Relaxed structures: CaZrCu2

One point defect at a time was put into CaZrCu2: Cu vacancy; Ca-on-Zr antisite; Cu-on-Zr antisite. The perfect cell has 32 atoms. Its lattice was held, and the atoms relaxed.

CaZrCu2 (P4/mmm), relaxed in PBEsol:
{"group": "P4/mmm", "cell": {"a": 3.337, "c": 6.832}, "sites": [["Ca", "1a", 0, 0, 0], ["Cu", "2h", 0.5, 0.5, 0.2989], ["Zr", "1b", 0, 0, 0.5]]}

A neutral Cu vacancy in CaZrCu2 (P4/mmm), 32-atom cell, relaxed in r2SCAN:
{"group": "I4mm", "cell": {"a": 9.552, "c": 13.759}, "sites": [["Ca", "8d", 0, 0.2504, 0.5002], ["Ca", "8d", 0, 0.2516, 0.0001], ["Cu", "2a", 0, 0, 0.3508], ["Cu", "2a", 0, 0, 0.6519], ["Cu", "2a", 0, 0, 0.8503], ["Cu", "4b", 0, 0.5, 0.1516], ["Cu", "4b", 0, 0.5, 0.3473], ["Cu", "8c", 0.2475, 0.2475, 0.6513], ["Cu", "8c", 0.2492, 0.2492, 0.3489], ["Zr", "8d", 0, 0.2454, 0.2481], ["Zr", "8d", 0, 0.2506, 0.7513]]}

A neutral Cu vacancy in CaZrCu2 (P4/mmm), 32-atom cell, relaxed in PBEsol:
{"group": "I4mm", "cell": {"a": 9.439, "c": 13.663}, "sites": [["Ca", "8d", 0, 0.2506, 0.5], ["Ca", "8d", 0, 0.2512, 0.0003], ["Cu", "2a", 0, 0, 0.3539], ["Cu", "2a", 0, 0, 0.6507], ["Cu", "2a", 0, 0, 0.851], ["Cu", "4b", 0, 0.5, 0.1503], ["Cu", "4b", 0, 0.5, 0.3484], ["Cu", "8c", 0.2467, 0.2467, 0.6496], ["Cu", "8c", 0.2492, 0.2492, 0.3504], ["Zr", "8d", 0, 0.2442, 0.2478], ["Zr", "8d", 0, 0.2511, 0.7513]]}

A neutral Ca-on-Zr antisite in CaZrCu2 (P4/mmm), 32-atom cell, relaxed in r2SCAN:
{"group": "I4/mmm", "cell": {"a": 9.552, "c": 13.759}, "sites": [["Ca", "2a", 0, 0, 0], ["Ca", "4d", 0, 0.5, 0.25], ["Ca", "4e", 0, 0, 0.2495], ["Ca", "8f", 0.25, 0.25, 0.25], ["Cu", "16n", 0, 0.2503, 0.4015], ["Cu", "16n", 0, 0.2653, 0.1024], ["Zr", "2b", 0, 0, 0.5], ["Zr", "4c", 0, 0.5, 0], ["Zr", "8h", 0.249, 0.249, 0]]}

A neutral Ca-on-Zr antisite in CaZrCu2 (P4/mmm), 32-atom cell, relaxed in PBEsol:
{"group": "I4/mmm", "cell": {"a": 9.439, "c": 13.663}, "sites": [["Ca", "2a", 0, 0, 0], ["Ca", "4d", 0, 0.5, 0.25], ["Ca", "4e", 0, 0, 0.2493], ["Ca", "8f", 0.25, 0.25, 0.25], ["Cu", "16n", 0, 0.2501, 0.4001], ["Cu", "16n", 0, 0.2644, 0.1035], ["Zr", "2b", 0, 0, 0.5], ["Zr", "4c", 0, 0.5, 0], ["Zr", "8h", 0.2492, 0.2492, 0]]}

A neutral Cu-on-Zr antisite in CaZrCu2 (P4/mmm), 32-atom cell, relaxed in r2SCAN:
{"group": "I4/mmm", "cell": {"a": 9.552, "c": 13.759}, "sites": [["Ca", "4d", 0, 0.5, 0.25], ["Ca", "4e", 0, 0, 0.2413], ["Ca", "8f", 0.25, 0.25, 0.25], ["Cu", "2a", 0, 0, 0], ["Cu", "16n", 0, 0.2409, 0.0967], ["Cu", "16n", 0, 0.246, 0.4025], ["Zr", "2b", 0, 0, 0.5], ["Zr", "4c", 0, 0.5, 0], ["Zr", "8h", 0.2455, 0.2455, 0]]}

A neutral Cu-on-Zr antisite in CaZrCu2 (P4/mmm), 32-atom cell, relaxed in PBEsol:
{"group": "I4/mmm", "cell": {"a": 9.439, "c": 13.663}, "sites": [["Ca", "4d", 0, 0.5, 0.25], ["Ca", "4e", 0, 0, 0.242], ["Ca", "8f", 0.25, 0.25, 0.25], ["Cu", "2a", 0, 0, 0], ["Cu", "16n", 0, 0.2411, 0.0979], ["Cu", "16n", 0, 0.2461, 0.4013], ["Zr", "2b", 0, 0, 0.5], ["Zr", "4c", 0, 0.5, 0], ["Zr", "8h", 0.2456, 0.2456, 0]]}
